Monoclinic BaAgCuO2 from first principles

The starting structure is that of Ag2PbO2 (C2/c), with Pb replaced by Ba and half of the Ag replaced by Cu in one ordered arrangement.

How was it computed?
PBE: plane-wave DFT, gave the structure
r2SCAN0: hybrid DFT, at the PBE geometry
MACE-MPA-0: machine-learned potential, relaxed for itself
r2SCAN: meta-GGA DFT, relaxed for itself

Computing times, on virtual CPUs of a shared Intel Xeon (Granite Rapids) server
Method | k-points | One run
PBE | 5×5×5 | 55 s on 1 CPU
r2SCAN | 5×5×5 | 61 s on 1 CPU
r2SCAN0 | 3×3×3 | 4.2 min on 2 CPUs
MACE-MPA-0 | n/a | under 1 s on 1 CPU
One run is the wall time to compute the 10-atom cell from scratch, at fixed geometry with those k-points, plus any analysis of its bands, orbitals and charges, which differs between methods.

Where are the atoms?
The crystal is monoclinic (C2/c). Its primitive cell in extended XYZ format, in Å:
10
Lattice="4.1778 -4.1705 -0.0336 4.1778 4.1705 -0.0336 -3.8874 0 5.2239" pbc="T T T"
O 3.408 1.187 3.87
O 1.06 -1.187 1.287
O -0.884 1.187 3.899
O 5.352 -1.187 1.258
Cu 2.089 2.085 -0.017
Cu 0.145 -2.085 2.595
Ag 4.178 0 -0.034
Ag 2.234 0 2.578
Ba 1.262 3.145 3.884
Ba 3.206 -3.145 1.272

Ba has 6 O at 2.60 to 3.00 Å.

What does the calculation predict?
Property | Method and value
Band gap (eV) | PBE gives 1.72, r2SCAN0 gives 4.02, r2SCAN gives 2.15
Formation energy (eV/atom) | PBE gives −1.257, MACE-MPA-0 gives −1.337
Volume per atom (Å³) | PBE gives 18.09, MACE-MPA-0 gives 18.27, r2SCAN gives 17.48
Bulk modulus (GPa) | PBE gives 60, MACE-MPA-0 gives 51, r2SCAN gives 69
Harmonic-mean electron mass (m_e) | PBE gives 1.222
Harmonic-mean hole mass (m_e) | PBE gives 0.91

In PBE the gap is direct; the valence edge is mainly Cu d and O p; the conduction edge is mainly Cu d, Ag d and O p.

What is known of its stability?
At 0 K, PBE finds no imaginary vibration at the zone centre.